Relaxed structures: TaSbO5

Hydrostatic pressure was applied to TaSbO5. The atoms and the lattice relaxed at each pressure.

TaSbO5 (Cmmm), at 5 GPa, relaxed in PBE (Quantum ESPRESSO):
{"group": "Cmmm", "cell": {"a": 7.5, "b": 9.104, "c": 7.488}, "sites": [["O", "2a", 0, 0, 0], ["O", "2c", 0, 0.5, 0.5], ["O", "4e", 0.25, 0.25, 0], ["O", "4f", 0.25, 0.25, 0.5], ["O", "8n", 0, 0.2487, 0.2498], ["Sb", "4j", 0, 0.2929, 0.5], ["Ta", "4i", 0, 0.2046, 0]]}

TaSbO5 (Cmmm), at 5 GPa, relaxed in PBEsol (SIESTA):
{"group": "Cmmm", "cell": {"a": 7.476, "b": 9.044, "c": 7.466}, "sites": [["O", "2a", 0, 0, 0], ["O", "2c", 0, 0.5, 0.5], ["O", "4e", 0.25, 0.25, 0], ["O", "4f", 0.25, 0.25, 0.5], ["O", "8n", 0, 0.241, 0.2496], ["Sb", "4j", 0, 0.2909, 0.5], ["Ta", "4i", 0, 0.2039, 0]]}

TaSbO5 (Cmmm), at 10 GPa, relaxed in PBE (Quantum ESPRESSO):
{"group": "Cmmm", "cell": {"a": 7.481, "b": 8.802, "c": 7.466}, "sites": [["O", "2a", 0, 0, 0], ["O", "2c", 0, 0.5, 0.5], ["O", "4e", 0.25, 0.25, 0], ["O", "4f", 0.25, 0.25, 0.5], ["O", "8n", 0, 0.2455, 0.2508], ["Sb", "4j", 0, 0.2883, 0.5], ["Ta", "4i", 0, 0.2087, 0]]}

TaSbO5 (Cmmm), at 10 GPa, relaxed in PBEsol (SIESTA):
{"group": "Cmmm", "cell": {"a": 7.466, "b": 8.708, "c": 7.447}, "sites": [["O", "2a", 0, 0, 0], ["O", "2c", 0, 0.5, 0.5], ["O", "4e", 0.25, 0.25, 0], ["O", "4f", 0.25, 0.25, 0.5], ["O", "8n", 0, 0.2342, 0.2511], ["Sb", "4j", 0, 0.2851, 0.5], ["Ta", "4i", 0, 0.2085, 0]]}

TaSbO5 (Cmmm), at 20 GPa, relaxed in PBE (Quantum ESPRESSO):
{"group": "Cmmm", "cell": {"a": 7.488, "b": 8.054, "c": 7.433}, "sites": [["O", "2a", 0, 0, 0], ["O", "2c", 0, 0.5, 0.5], ["O", "4e", 0.25, 0.25, 0], ["O", "4f", 0.25, 0.25, 0.5], ["O", "8n", 0, 0.2241, 0.2539], ["Sb", "4j", 0, 0.2725, 0.5], ["Ta", "4i", 0, 0.222, 0]]}

TaSbO5 (Cmmm), at 20 GPa, relaxed in PBEsol (SIESTA):
{"group": "Cmmm", "cell": {"a": 7.474, "b": 7.958, "c": 7.35}, "sites": [["O", "2a", 0, 0, 0], ["O", "2c", 0, 0.5, 0.5], ["O", "4e", 0.25, 0.25, 0], ["O", "4f", 0.25, 0.25, 0.5], ["O", "8n", 0, 0.2028, 0.2547], ["Sb", "4j", 0, 0.2676, 0.5], ["Ta", "4i", 0, 0.2218, 0]]}
